Crystal record: CdPtAgAu5 (Immm)

CdPtAgAu5 was built from PtAg3 (Pm-3m) by replacing 83.3% of the Ag by Au in an ordered pattern, then replacing 50% of the Pt by Cd in an ordered pattern.

How was it computed?
We optimised the atoms and lattice with plane-wave r2SCAN in our DFT code, keeping the symmetry. We then ran PBEsol+SOC (VASP) on the result. For comparison we relaxed it with the hybrid HSE06 (our DFT code) and PBEsol (our DFT code).

Computing times, on virtual CPUs of a shared AMD EPYC server
Method | k-points | One run
r2SCAN (our DFT code) | 8×8×8 | 2 min on 1 CPU
r2SCAN (VASP) | 8×8×8 | not given
PBEsol (our DFT code) | 8×8×8 | 70 s on 1 CPU
PBEsol+SOC (VASP) | 8×8×8 | not given
TM (VASP) | 8×8×8 | not given
r2SCAN+rVV10 (VASP) | 8×8×8 | not given
HSE06 (our DFT code) | 7×7×7 | 44 s on 8 CPUs
One run is the wall time to compute the 8-atom cell from scratch, at fixed geometry with those k-points, plus any analysis of its bands, orbitals and charges, which differs between methods.

HSE06 tends to make a metal's bands too wide and its moments too large, so a GGA is often nearer to measurement. The density of states is a broadened average over interpolated bands, and can be 20% or more from the value at the Fermi level itself.

Where are the atoms?
The crystal is orthorhombic, Immm (No. 71), with a = 5.856 Å, b = 5.866 Å, c = 8.086 Å. Its sites are Au 2d (0, 1/2, 0), 8k (1/4, 1/4, 1/4); Ag 2b (1/2, 0, 0); Cd 2a (0, 0, 0); Pt 2c (0, 0, 1/2).

What does the calculation predict?
Property | r2SCAN | HSE06 | PBEsol | PBEsol+SOC
Formation energy (eV/atom) | −0.080 | −0.081 | −0.065 | n/a
Volume per atom (Å³) | 17.36 | 17.43 | 16.88 | n/a
Bulk modulus (GPa) | n/a | 141 | 167 | n/a
Density of states within 0.4 eV of E_F (states/eV per atom) | 0.31 | 0.26 | 0.33 | 0.36
Shear modulus (GPa) | n/a | 27 | 33 | n/a
Debye temperature from elasticity (K) | n/a | 164 | 182 | n/a

It has no band gap in r2SCAN. It has none in HSE06 either.

What is known of its stability?
At 0 K, r2SCAN finds no imaginary vibration at the zone centre. Its r2SCAN energy of mixing from Pt2AgAu5 and Cd2AgAu5 in the I4/mmm structure is −4 meV/atom.